Relaxed structures: Hf4Zr3C7

One point defect at a time was put into Hf4Zr3C7: C vacancy (site 4 of 4); Zr-on-Hf antisite (site 1 of 2). The perfect cell has 42 atoms. Its lattice was held, and the atoms relaxed.

A neutral C vacancy (site 4 of 4) in Hf4Zr3C7 (R-3m), 42-atom cell, relaxed in r2SCAN:
41
Lattice="0 5.72 0 -4.9537 2.86 0 0 -1.9067 18.8833" pbc="T T T"
C 0 1.907 1.37
C -1.651 4.767 1.37
Hf -1.572 0.908 2.762
Hf -0.08 3.768 2.762
Hf -3.302 3.906 2.763
C -0.004 0.003 4.001
C -1.647 2.863 4.001
C -3.302 5.715 4.001
Zr -3.302 1.907 5.417
Zr 0 1.907 5.462
Zr -1.651 4.767 5.462
C -1.649 0.953 6.768
C -3.302 3.815 6.769
C -0.003 3.813 6.768
Hf -4.952 2.859 8.125
Hf -1.653 2.859 8.125
Hf -3.302 5.722 8.126
C -3.302 1.907 9.437
C 0 1.907 9.441
C -1.651 4.767 9.441
Hf -1.65 0.953 10.779
Hf -3.302 3.814 10.779
Hf -0.001 3.813 10.779
C 0 0 12.107
C -1.651 2.86 12.107
C -3.302 5.72 12.111
Zr -3.302 1.905 13.461
Zr -4.952 4.768 13.462
Zr -1.653 4.768 13.462
C -1.649 0.954 14.861
C -3.302 3.813 14.861
C -0.002 3.814 14.861
Hf 0 0 16.129
Hf -1.651 2.86 16.129
Hf -3.302 5.72 16.166
C -3.302 1.916 17.541
C -0.008 1.902 17.541
C -1.643 4.762 17.541
Zr -1.576 0.997 18.82
Zr -3.302 3.726 18.819
Zr -0.075 3.857 18.82

A neutral C vacancy (site 4 of 4) in Hf4Zr3C7 (R-3m), 42-atom cell, relaxed in PBEsol:
41
Lattice="0 5.6757 0 -4.9153 2.8378 0 0 -1.8919 18.7222" pbc="T T T"
C 0 1.892 1.356
C -1.638 4.73 1.356
Hf -1.567 0.905 2.734
Hf -0.071 3.742 2.734
Hf -3.277 3.866 2.735
C -0.006 0.004 3.972
C -1.632 2.842 3.972
C -3.277 5.668 3.973
Zr -3.277 1.892 5.369
Zr 0 1.892 5.407
Zr -1.639 4.729 5.407
C -1.636 0.946 6.712
C -3.277 3.784 6.713
C -0.002 3.783 6.712
Hf -4.913 2.837 8.051
Hf -1.64 2.837 8.051
Hf -3.277 5.678 8.051
C -3.277 1.892 9.36
C 0 1.892 9.363
C -1.639 4.73 9.363
Hf -1.638 0.946 10.688
Hf -3.277 3.784 10.688
Hf 0 3.784 10.688
C 0 0 12.005
C -1.639 2.838 12.005
C -3.277 5.676 12.008
Zr -3.277 1.89 13.35
Zr -4.914 4.731 13.351
Zr -1.64 4.731 13.351
C -1.637 0.946 14.728
C -3.277 3.784 14.728
C -0.002 3.784 14.728
Hf 0 0 15.998
Hf -1.639 2.838 15.998
Hf -3.277 5.676 16.032
C -3.277 1.904 17.389
C -0.01 1.886 17.389
C -1.629 4.724 17.389
Zr -1.57 0.986 18.664
Zr -3.277 3.704 18.663
Zr -0.069 3.824 18.664

A neutral Zr-on-Hf antisite (site 1 of 2) in Hf4Zr3C7 (R-3m), 42-atom cell, relaxed in r2SCAN:
42
Lattice="0 5.72 0 -4.9537 2.86 0 0 -1.9067 18.8833" pbc="T T T"
Zr 0 0 0.001
Zr -1.651 2.86 0.001
Zr -3.302 5.72 0.001
C -3.302 1.907 1.372
C 0 1.907 1.372
C -1.651 4.767 1.372
Hf -1.651 0.953 2.7
Hf -3.302 3.813 2.7
Hf 0 3.813 2.7
C 0 0 4.03
C -1.651 2.86 4.03
C -3.302 5.72 4.03
Zr -3.302 1.906 5.399
Zr 0 1.907 5.399
Zr -1.651 4.767 5.399
C -1.651 0.953 6.77
C -3.302 3.813 6.77
C 0 3.813 6.77
Hf -4.953 2.86 8.098
Hf -1.652 2.86 8.098
Hf -3.302 5.719 8.098
C -3.302 1.896 9.431
C -0.01 1.912 9.431
C -1.642 4.772 9.431
Hf -1.651 0.953 10.778
Zr -3.302 3.813 10.778
Hf 0 3.813 10.778
C -0.01 -0.006 12.118
C -1.641 2.854 12.118
C -3.302 5.731 12.118
Zr -3.302 1.907 13.487
Zr -4.953 4.766 13.487
Zr -1.652 4.766 13.487
C -1.651 0.953 14.857
C -3.302 3.813 14.857
C 0 3.813 14.857
Hf 0 0 16.186
Hf -1.651 2.86 16.186
Hf -3.302 5.72 16.186
C -3.302 1.907 17.515
C 0 1.907 17.515
C -1.651 4.767 17.515

A neutral Zr-on-Hf antisite (site 1 of 2) in Hf4Zr3C7 (R-3m), 42-atom cell, relaxed in PBEsol:
42
Lattice="0 5.6757 0 -4.9153 2.8378 0 0 -1.8919 18.7222" pbc="T T T"
Zr 0 0 0.001
Zr -1.638 2.838 0.001
Zr -3.277 5.676 0.001
C -3.277 1.892 1.358
C 0 1.892 1.358
C -1.638 4.73 1.358
Hf -1.638 0.946 2.677
Hf -3.277 3.784 2.677
Hf 0 3.784 2.677
C 0 0 3.997
C -1.638 2.838 3.997
C -3.277 5.676 3.997
Zr -3.277 1.891 5.353
Zr 0 1.892 5.353
Zr -1.638 4.73 5.353
C -1.638 0.946 6.71
C -3.277 3.784 6.71
C 0 3.784 6.71
Hf -4.914 2.838 8.029
Hf -1.639 2.838 8.029
Hf -3.277 5.675 8.029
C -3.277 1.882 9.352
C -0.009 1.897 9.352
C -1.63 4.735 9.352
Hf -1.638 0.946 10.687
Zr -3.277 3.784 10.687
Hf 0 3.784 10.687
C -0.009 -0.005 12.016
C -1.63 2.833 12.016
C -3.277 5.686 12.016
Zr -3.277 1.893 13.372
Zr -4.914 4.729 13.372
Zr -1.639 4.729 13.372
C -1.638 0.946 14.729
C -3.277 3.784 14.728
C 0 3.784 14.729
Hf 0 0 16.048
Hf -1.638 2.838 16.048
Hf -3.277 5.676 16.048
C -3.277 1.892 17.367
C 0 1.892 17.367
C -1.638 4.73 17.367
